Relaxed structures: Co2B

The outermost plane of B on both faces of a (101) film of Co2B was replaced by C, Al or P. The film has 15 atoms in its cell. They relaxed, at the in-plane lattice that an earlier step gave it.

A (101) film of Co2B, about 8 Å thick, spin-polarized, relaxed in PBEsol (VASP):
15
Lattice="4.0585 -0.0012 0 -1.0812 3.9118 0 0 0 19.8869" pbc="T T F"
Co 2.552 2.21 6.594
B 0.544 2.646 6.852
Co 0.602 0.583 7.045
Co 2.667 0.043 8.052
B 1.609 1.858 8.355
Co -0.418 2.354 8.637
Co 0.683 0.514 9.685
B 2.691 1.022 9.943
Co 1.655 2.863 10.202
Co -0.337 2.293 11.25
B 3.785 0.201 11.532
Co 1.754 0.738 11.835
Co 1.743 2.803 12.842
B -0.311 3.297 13.035
Co -0.185 1.205 13.292

A (101) film of Co2B, about 8 Å thick, with C for the outermost B, spin-polarized, relaxed in PBEsol (VASP):
15
Lattice="4.0585 -0.0012 0 -1.0812 3.9118 0 0 0 19.7436" pbc="T T F"
Co 2.504 2.29 6.547
C 0.399 2.695 6.805
Co 0.598 0.703 6.962
Co 2.616 0.004 7.945
B 1.673 1.811 8.365
Co -0.391 2.346 8.547
Co 0.672 0.501 9.616
B 2.676 1.002 9.872
Co 1.645 2.849 10.128
Co -0.352 2.317 11.197
B 3.722 0.25 11.379
Co 1.73 0.679 11.798
Co 1.86 2.832 12.781
C -0.225 3.171 12.939
Co -0.095 1.18 13.196

A (101) film of Co2B, about 8 Å thick, with P for the outermost B, spin-polarized, relaxed in PBEsol (VASP):
15
Lattice="4.0585 -0.0012 0 -1.0812 3.9118 0 0 0 19.7436" pbc="T T F"
P 0.474 2.82 6.274
Co 2.487 2.12 6.496
Co 0.547 0.675 6.97
Co 2.649 0.013 8.003
B 1.656 1.811 8.341
Co -0.397 2.372 8.541
Co 0.666 0.51 9.604
B 2.697 1.03 9.872
Co 1.656 2.846 10.14
Co -0.326 2.317 11.202
B 3.727 0.234 11.402
Co 1.73 0.713 11.741
Co 1.846 2.775 12.774
Co -0.254 1.118 13.247
P -0.125 3.276 13.469
